Relaxed structures: HfNbO4

In HfNbO4, one O atom in 16 (next to 2 Hf and 1 Nb) was replaced by N, F or P. All runs used one cell of 24 atoms, in which the atoms and the lattice relaxed.

HfNbO4 (P-421m), relaxed in r2SCAN:
{"group": "P-42_1m", "cell": {"a": 4.822, "c": 6.315}, "sites": [["Hf", "2c", 0, 0.5, 0.1246], ["Nb", "2c", 0, 0.5, 0.6206], ["O", "4e", 0.1948, 0.6948, 0.8713], ["O", "4e", 0.1972, 0.6972, 0.3827]]}

HfNbO4 (P-421m), relaxed in PBEsol:
{"group": "P-42_1m", "cell": {"a": 4.821, "c": 6.256}, "sites": [["Hf", "2c", 0, 0.5, 0.1256], ["Nb", "2c", 0, 0.5, 0.6222], ["O", "4e", 0.1957, 0.6957, 0.8707], ["O", "4e", 0.1992, 0.6992, 0.384]]}

HfNbO4 (P-421m), relaxed in HSE06:
{"group": "P-42_1m", "cell": {"a": 4.799, "c": 6.35}, "sites": [["Hf", "2c", 0, 0.5, 0.1232], ["Nb", "2c", 0, 0.5, 0.6177], ["O", "4e", 0.1923, 0.6923, 0.871], ["O", "4e", 0.194, 0.694, 0.3835]]}

N substituting for O (next to 2 Hf and 1 Nb) in HfNbO4 (P-421m), 1 in 16, relaxed in r2SCAN:
24
Lattice="-4.8215 4.8215 0.0047 -4.8165 -4.8165 0 4.816 0.0005 6.325" pbc="T T T"
O -3.849 -1.51 0.831
Hf -7.234 0.009 0.816
Hf -2.371 -0.037 0.78
O -0.898 1.44 0.831
O -5.775 1.5 0.82
O -3.908 3.367 0.82
O -3.358 -3.867 2.41
Nb -4.858 -2.367 2.403
O -6.267 -0.958 2.362
O -3.346 0.938 2.406
Nb -4.802 2.394 2.392
O -1.44 -0.969 2.48
O -0.948 -3.353 3.892
O 0.945 -1.46 3.892
O -3.887 -1.432 3.887
Nb -2.41 0.002 3.93
O -0.976 1.479 3.887
Nb 2.312 0.096 4.039
Hf 0 -2.408 5.543
O -1.474 -0.934 5.511
O -3.347 0.939 5.501
N 1.492 0.916 5.506
Hf 0.004 2.404 5.531
O -1.47 3.878 5.484

N substituting for O (next to 2 Hf and 1 Nb) in HfNbO4 (P-421m), 1 in 16, relaxed in PBEsol:
24
Lattice="-4.815 4.815 0.0067 -4.8111 -4.8111 0 4.8087 0.0024 6.2769" pbc="T T T"
O -3.842 -1.508 0.831
Hf -7.225 0.009 0.81
Hf -2.366 -0.039 0.777
O -0.898 1.437 0.831
O -5.775 1.497 0.821
O -3.902 3.37 0.821
O -3.36 -3.857 2.394
Nb -4.852 -2.364 2.381
O -6.259 -0.958 2.358
O -3.352 0.946 2.39
Nb -4.796 2.39 2.371
O -1.43 -0.975 2.471
O -0.954 -3.357 3.857
O 0.951 -1.452 3.857
O -3.873 -1.424 3.854
Nb -2.409 0.003 3.904
O -0.981 1.468 3.854
Nb 2.314 0.092 4.006
O -1.468 3.874 5.435
Hf -0.002 -2.403 5.495
O -1.471 -0.934 5.467
O -3.348 0.943 5.458
N 1.484 0.922 5.472
Hf 0.008 2.398 5.489

F substituting for O (next to 2 Hf and 1 Nb) in HfNbO4 (P-421m), 1 in 16, relaxed in r2SCAN:
24
Lattice="-4.9049 4.9049 0.0107 -4.8093 -4.8093 0 4.8501 -0.0408 6.2795" pbc="T T T"
O -5.805 1.518 0.736
O -3.923 3.4 0.736
O -3.882 -1.41 0.809
Hf -7.277 0.063 0.813
O -0.995 1.477 0.809
Hf -2.374 -0.031 0.898
Nb -4.815 -2.399 2.263
O -3.422 -3.792 2.425
O -6.212 -1.002 2.425
O -1.409 -0.995 2.395
O -3.432 1.028 2.398
Nb -4.849 2.444 2.399
Nb 2.453 -0.048 3.683
O -3.852 -1.425 3.877
O -0.98 1.447 3.877
O -1.031 -3.413 4.008
O 1.008 -1.374 4.008
Nb -2.427 0.023 4.02
Hf 0.018 -2.423 5.413
O -1.45 -0.955 5.497
O 3.339 -0.934 5.495
O -3.413 1.008 5.496
F 1.43 0.975 5.513
Hf -0.164 2.569 5.48

F substituting for O (next to 2 Hf and 1 Nb) in HfNbO4 (P-421m), 1 in 16, relaxed in PBEsol:
24
Lattice="-4.8992 4.8992 0.0076 -4.8063 -4.8063 0 4.8477 -0.0414 6.2286" pbc="T T T"
O -5.79 1.515 0.75
O -3.918 3.387 0.75
O -3.874 -1.403 0.794
Hf -7.278 0.069 0.784
O -1 1.471 0.794
Hf -2.376 -0.028 0.904
Nb -4.803 -2.406 2.249
O -3.409 -3.801 2.431
O -6.212 -0.998 2.4
O -1.419 -0.984 2.403
O -3.42 1.017 2.399
Nb -4.849 2.446 2.374
Nb 2.462 -0.059 3.659
O -3.85 -1.428 3.848
O -0.975 1.446 3.848
O -1.005 -3.401 3.935
O 0.998 -1.398 3.935
Nb -2.429 0.026 3.99
Hf 0.014 -2.417 5.388
O -1.445 -0.958 5.443
O 3.332 -0.928 5.436
O -3.419 1.016 5.438
Hf -0.164 2.567 5.423
F 1.436 0.967 5.453

F substituting for O (next to 2 Hf and 1 Nb) in HfNbO4 (P-421m), 1 in 16, relaxed in HSE06:
24
Lattice="-4.9023 4.9023 0.0156 -4.8039 -4.8039 0 4.843 -0.0391 6.2652" pbc="T T T"
O -5.806 1.513 0.73
O -3.914 3.404 0.73
O -3.891 -1.42 0.824
O -0.982 1.489 0.824
Hf -2.376 -0.026 0.905
Hf -7.261 0.055 0.881
Nb -4.819 -2.387 2.235
O -3.456 -3.75 2.383
O -6.175 -1.031 2.44
O -1.392 -1.01 2.381
O -3.445 1.043 2.398
Nb -4.845 2.443 2.398
Nb 2.435 -0.033 3.674
O -3.847 -1.415 3.851
O -0.987 1.445 3.851
O -1.062 -3.428 4.015
O 1.026 -1.34 4.015
Nb -2.419 0.017 3.986
Hf 0.025 -2.427 5.351
O -1.463 -0.939 5.476
O 3.337 -0.935 5.517
O -3.387 0.985 5.474
F 1.418 0.984 5.526
Hf -0.171 2.573 5.489

P substituting for O (next to 2 Hf and 1 Nb) in HfNbO4 (P-421m), 1 in 16, relaxed in r2SCAN:
24
Lattice="-5.1103 5.1103 0.0169 -4.7772 -4.7772 0 4.9323 -0.1551 6.3119" pbc="T T T"
Hf -7.438 0.272 0.63
O -6.058 1.813 0.814
O -4.201 3.669 0.814
O -3.829 -1.512 0.878
O -0.877 1.44 0.878
Hf -2.358 -0.03 1.089
O -6.314 -0.852 2.203
Nb -5.013 -2.153 2.339
Nb -4.958 2.57 2.335
O -3.192 -3.974 2.388
O -3.521 1.133 2.445
O -1.28 -1.108 2.62
O -0.742 -3.522 3.854
O 1.134 -1.646 3.854
O -4.01 -1.26 3.908
Nb -2.427 0.038 3.891
Nb 2.374 0.015 3.929
O -1.129 1.622 3.908
Hf 0.098 -2.487 5.477
O -1.407 -0.981 5.544
O 3.346 -0.958 5.527
O -3.511 1.122 5.509
Hf -0.391 2.779 5.492
P 1.352 1.037 5.602

P substituting for O (next to 2 Hf and 1 Nb) in HfNbO4 (P-421m), 1 in 16, relaxed in PBEsol:
24
Lattice="-5.0525 5.0525 -0.0007 -4.7725 -4.7725 0 4.9119 -0.1394 6.2923" pbc="T T T"
Hf -7.4 0.241 0.681
O -6.048 1.805 0.815
O -4.192 3.662 0.815
O -3.797 -1.532 0.856
O -0.854 1.411 0.856
Hf -2.283 -0.104 1.012
O -6.297 -0.861 2.194
Nb -4.959 -2.2 2.337
Nb -4.874 2.488 2.324
O -3.253 -3.906 2.392
O -3.437 1.05 2.418
O -1.316 -1.07 2.637
O -0.756 -3.515 3.832
O 1.129 -1.63 3.832
O -3.98 -1.271 3.852
Nb -2.409 0.023 3.926
Nb 2.366 0.02 3.896
O -1.115 1.594 3.852
Hf 0.082 -2.468 5.467
O -1.415 -0.971 5.507
O 3.336 -0.95 5.47
O -3.458 1.072 5.45
Hf -0.339 2.725 5.458
P 1.366 1.021 5.62

P substituting for O (next to 2 Hf and 1 Nb) in HfNbO4 (P-421m), 1 in 16, relaxed in HSE06:
24
Lattice="-5.1534 5.1534 0.033 -4.7835 -4.7835 0 4.9468 -0.1634 6.2497" pbc="T T T"
Hf -7.467 0.292 0.62
O -6.059 1.835 0.84
O -4.226 3.667 0.84
O -3.848 -1.478 0.873
O -0.914 1.456 0.873
Hf -2.368 -0.023 1.107
O -6.352 -0.823 2.206
Nb -5.073 -2.102 2.343
O -3.156 -4.019 2.352
O -3.573 1.181 2.355
Nb -4.972 2.58 2.358
O -1.285 -1.107 2.531
O -0.734 -3.517 3.785
O 1.126 -1.658 3.785
O -4.005 -1.206 3.891
Nb 2.383 0.008 3.885
Nb -2.443 0.051 3.928
O -1.186 1.613 3.891
Hf -0.418 2.809 5.432
Hf 0.098 -2.49 5.49
O -1.4 -0.992 5.506
O 3.356 -0.964 5.476
P 1.344 1.048 5.506
O -3.556 1.164 5.486
